Crystal record: InSb3S3Te3 (Pm)

This crystal was derived from BiSb3S3Te3 (Pm; itself made from Sb2Te3 by substitution) by replacing Bi by In.

The geometry is from r2SCAN+D3(BJ) (VASP, 450 eV cutoff) under symmetry constraints. Single-point runs followed with G0W0@r2SCAN (VASP). Values from rev-vdW-DF2 (VASP) follow a separate relaxation.

Computing times, on virtual CPUs of a shared Intel Xeon server
Method | k-points | One run
r2SCAN+D3(BJ) (VASP) | 4×6×3 | not given
r2SCAN+D3(BJ) (GPAW) | 4×6×3 | 12 min on 8 CPUs
rev-vdW-DF2 (VASP) | 4×6×3 | not given
r2SCAN (VASP) | 4×6×3 | not given
rMS-RPBEl (VASP) | 4×6×3 | not given
r2SCAN0 (VASP) | 2×3×2 | not given
HSE06+D3(BJ) (VASP) | 3×4×2 | not given
G0W0@r2SCAN (VASP) | 2×4×2 | not given
evGW0@r2SCAN (VASP) | 2×4×2 | not given
One run is the wall time to compute the 10-atom cell from scratch, at fixed geometry with those k-points, plus any analysis of its bands, orbitals and charges, which differs between methods. Semilocal runs correct the energies, forces and stresses of HSE06+D3(BJ) (VASP) for a coarse k-mesh, and a single run's time leaves them out.

The G0W0@r2SCAN k-mesh misses a band edge, which was reached by a step of 0.08 eV along the r2SCAN+D3(BJ) bands. Spin-orbit coupling is left out of the properties listed below, though the crystal holds Sb and Te. The formation energy's elemental references include the S8 molecule.

The crystal is monoclinic (Pm). Its primitive cell in extended XYZ format, in Å:
10
Lattice="7.0343 0 -0.0091 0 4.065 0 -2.3582 0 10.1006" pbc="T T T"
S -0.041 0 6.871
S 1.257 2.032 3.132
S 0.991 2.032 10.009
Sb 2.105 0 8.203
Sb 2.383 0 1.651
Sb 5.985 2.032 2.141
Te 4.846 0 3.849
Te -2.312 0 10.007
Te 3.401 2.032 6.526
In -1.11 2.032 8.175

Property | Method and value
Band gap (eV) | r2SCAN+D3(BJ) gives 0.26, G0W0@r2SCAN gives 0.40, rev-vdW-DF2 gives 0.00
Formation energy (eV/atom) | r2SCAN+D3(BJ) gives −0.286, rev-vdW-DF2 gives −0.260
Volume per atom (Å³) | r2SCAN+D3(BJ) gives 28.87, rev-vdW-DF2 gives 28.52

The self-consistent evGW0@r2SCAN in the program VASP gives a band gap of 0.37 eV. r2SCAN0 typically makes a semiconductor's gap 0.7 eV too wide. The hybrid r2SCAN0 in the program VASP disagrees on the band gap, giving 1.13 eV.